Relaxed structures: Ir3Si

The amount of Bi in Ir3Si was varied, by putting it in place of one Si atom in cells of 32 and 16 atoms. In each cell the atoms and the lattice relaxed.

Ir3Si (I4/mcm), relaxed in SG4 (VASP):
{"group": "I4/mcm", "cell": {"a": 5.218, "c": 7.979}, "sites": [["Ir", "4a", 0, 0, 0.25], ["Ir", "8h", 0.1857, 0.3143, 0.5], ["Si", "4b", 0, 0.5, 0.25]]}

Bi substituting for Si in Ir3Si (I4/mcm), 12.5% Bi, relaxed in r2SCAN (our DFT code):
{"group": "I-4m2", "cell": {"a": 7.451, "c": 16.239}, "sites": [["Bi", "2d", 0, 0.5, 0.75], ["Ir", "8g", 0.2474, 0.2474, 0], ["Ir", "8h", 0.2389, 0.2611, 0.25], ["Ir", "8i", 0, 0.1819, 0.8758], ["Ir", "8i", 0, 0.1839, 0.3768], ["Ir", "8i", 0, 0.3095, 0.6148], ["Ir", "8i", 0, 0.316, 0.1242], ["Si", "2a", 0, 0, 0], ["Si", "2b", 0, 0, 0.5], ["Si", "2c", 0, 0.5, 0.25], ["Si", "4e", 0, 0, 0.2504], ["Si", "4f", 0, 0.5, 0.0037]]}

Bi substituting for Si in Ir3Si (I4/mcm), 12.5% Bi, relaxed in PBEsol (our DFT code):
{"group": "I-4m2", "cell": {"a": 7.419, "c": 16.216}, "sites": [["Bi", "2d", 0, 0.5, 0.75], ["Ir", "8g", 0.2475, 0.2475, 0], ["Ir", "8h", 0.2389, 0.2611, 0.25], ["Ir", "8i", 0, 0.1831, 0.8757], ["Ir", "8i", 0, 0.1852, 0.3767], ["Ir", "8i", 0, 0.3084, 0.6153], ["Ir", "8i", 0, 0.3149, 0.124], ["Si", "2a", 0, 0, 0], ["Si", "2b", 0, 0, 0.5], ["Si", "2c", 0, 0.5, 0.25], ["Si", "4e", 0, 0, 0.2505], ["Si", "4f", 0, 0.5, 0.0033]]}

Bi substituting for Si in Ir3Si (I4/mcm), 12.5% Bi, relaxed in SG4 (VASP):
{"group": "I-4m2", "cell": {"a": 7.416, "c": 16.219}, "sites": [["Bi", "2d", 0, 0.5, 0.75], ["Ir", "8g", 0.2475, 0.2475, 0], ["Ir", "8h", 0.2391, 0.2609, 0.25], ["Ir", "8i", 0, 0.1836, 0.8757], ["Ir", "8i", 0, 0.1857, 0.3767], ["Ir", "8i", 0, 0.308, 0.6156], ["Ir", "8i", 0, 0.3145, 0.124], ["Si", "2a", 0, 0, 0], ["Si", "2b", 0, 0, 0.5], ["Si", "2c", 0, 0.5, 0.25], ["Si", "4e", 0, 0, 0.2505], ["Si", "4f", 0, 0.5, 0.0032]]}

Bi substituting for Si in Ir3Si (I4/mcm), 12.5% Bi, relaxed in HSE06 (our DFT code):
{"group": "I-4m2", "cell": {"a": 7.412, "c": 16.171}, "sites": [["Bi", "2d", 0, 0.5, 0.75], ["Ir", "8g", 0.248, 0.248, 0], ["Ir", "8h", 0.2398, 0.2602, 0.25], ["Ir", "8i", 0, 0.1817, 0.8762], ["Ir", "8i", 0, 0.1834, 0.3766], ["Ir", "8i", 0, 0.309, 0.6152], ["Ir", "8i", 0, 0.316, 0.1245], ["Si", "2a", 0, 0, 0], ["Si", "2b", 0, 0, 0.5], ["Si", "2c", 0, 0.5, 0.25], ["Si", "4e", 0, 0, 0.2502], ["Si", "4f", 0, 0.5, 0.0036]]}

Bi substituting for Si in Ir3Si (I4/mcm), 25% Bi, relaxed in r2SCAN (our DFT code):
{"group": "P-42m", "cell": {"a": 5.314, "c": 8.198}, "sites": [["Bi", "1c", 0, 0, 0.5], ["Ir", "2e", 0, 0.5, 0], ["Ir", "2f", 0, 0.5, 0.5], ["Ir", "4n", 0.1908, 0.1908, 0.7698], ["Ir", "4n", 0.3181, 0.3181, 0.2449], ["Si", "1a", 0, 0, 0], ["Si", "1b", 0.5, 0.5, 0.5], ["Si", "1d", 0.5, 0.5, 0]]}

Bi substituting for Si in Ir3Si (I4/mcm), 25% Bi, relaxed in PBEsol (our DFT code):
{"group": "P-42m", "cell": {"a": 5.291, "c": 8.182}, "sites": [["Bi", "1c", 0, 0, 0.5], ["Ir", "2e", 0, 0.5, 0], ["Ir", "2f", 0, 0.5, 0.5], ["Ir", "4n", 0.1918, 0.1918, 0.7691], ["Ir", "4n", 0.3167, 0.3167, 0.2451], ["Si", "1a", 0, 0, 0], ["Si", "1b", 0.5, 0.5, 0.5], ["Si", "1d", 0.5, 0.5, 0]]}

Bi substituting for Si in Ir3Si (I4/mcm), 25% Bi, relaxed in SG4 (VASP):
{"group": "P-42m", "cell": {"a": 5.288, "c": 8.182}, "sites": [["Bi", "1c", 0, 0, 0.5], ["Ir", "2e", 0, 0.5, 0], ["Ir", "2f", 0, 0.5, 0.5], ["Ir", "4n", 0.1922, 0.1922, 0.7687], ["Ir", "4n", 0.3162, 0.3162, 0.2452], ["Si", "1a", 0, 0, 0], ["Si", "1b", 0.5, 0.5, 0.5], ["Si", "1d", 0.5, 0.5, 0]]}

Bi substituting for Si in Ir3Si (I4/mcm), 25% Bi, relaxed in r2SCAN+rVV10 (VASP):
{"group": "P-42m", "cell": {"a": 5.312, "c": 8.203}, "sites": [["Bi", "1c", 0, 0, 0.5], ["Ir", "2e", 0, 0.5, 0], ["Ir", "2f", 0, 0.5, 0.5], ["Ir", "4n", 0.191, 0.191, 0.7694], ["Ir", "4n", 0.3177, 0.3177, 0.2451], ["Si", "1a", 0, 0, 0], ["Si", "1b", 0.5, 0.5, 0.5], ["Si", "1d", 0.5, 0.5, 0]]}

Bi substituting for Si in Ir3Si (I4/mcm), 25% Bi, relaxed in HSE06 (our DFT code):
{"group": "P-42m", "cell": {"a": 5.284, "c": 8.164}, "sites": [["Bi", "1c", 0, 0, 0.5], ["Ir", "2e", 0, 0.5, 0], ["Ir", "2f", 0, 0.5, 0.5], ["Ir", "4n", 0.1912, 0.1912, 0.7689], ["Ir", "4n", 0.3183, 0.3183, 0.2445], ["Si", "1a", 0, 0, 0], ["Si", "1b", 0.5, 0.5, 0.5], ["Si", "1d", 0.5, 0.5, 0]]}
